Crystal record: Sn4GeSiC2 (Pm)

Sn4GeSiC2 was modelled from Ge5SiC2 (Pm; itself made from Ge by substitution) by replacing 80% of the Ge by Sn in an ordered pattern.

The geometry is from r2SCAN (VASP, 520 eV cutoff) under symmetry constraints. Single-point runs followed with the hybrid HSE06 (VASP). Values from PBEsol (VASP) and the machine-learned potential PET-OMat-S follow a separate relaxation.

Computing times, on virtual CPUs of a shared Intel Xeon server
Method | k-points | One run
r2SCAN (VASP) | 6×10×6 | not given
r2SCAN (GPAW) | 6×10×6 | 6.6 min on 8 CPUs
PBEsol (VASP) | 6×10×6 | not given
HSE06 (VASP) | 6×8×6 | not given
PET-OMat-S | n/a | under 1 s on 1 CPU
One run is the wall time to compute the 8-atom cell from scratch, at fixed geometry with those k-points, plus any analysis of its bands, orbitals and charges, which differs between methods. HSE06 (VASP) takes its exact exchange from every second k-point along each axis.

The formation energy's elemental references include diamond-cubic C. HSE06 tends to make a metal's bands too wide and its moments too large, so a GGA is often nearer to measurement. The density of states is a broadened average over interpolated bands, and can be 20% or more from the value at the Fermi level itself.

data_Sn4GeSiC2
_symmetry_space_group_name_H-M 'Pm'
_symmetry_Int_Tables_number 6
_cell_length_a 6.448
_cell_length_b 3.933
_cell_length_c 7.095
_cell_angle_alpha 90
_cell_angle_beta 90.82
_cell_angle_gamma 90
loop_
_atom_site_label
_atom_site_fract_x
_atom_site_fract_y
_atom_site_fract_z
C1 0.4504 0.5 0.9069
C2 0.5353 0.5 0.0961
Si1 0.0358 0 0.3201
Sn1 0.8808 0.5 0.1429
Ge1 0.14 0.5 0.8612
Sn2 0.9781 0 0.6727
Sn3 0.4431 0 0.28
Sn4 0.5366 0 0.72

Method | Formation energy (eV/atom) | Volume per atom (Å³) | Bulk modulus (GPa) | Density of states within 0.4 eV of E_F (states/eV per atom)
r2SCAN | 0.618 | 22.49 | n/a | 0.21
HSE06 | n/a | n/a | n/a | 0.16
PBEsol | 0.585 | 22.10 | n/a | 0.26
PET-OMat-S | 0.564 | 23.39 | 45 | n/a

It has no band gap in r2SCAN. It has none in HSE06 either.

At 0 K, PET-OMat-S finds a vibration that is very soft or unstable. In r2SCAN it is unstable against its elements.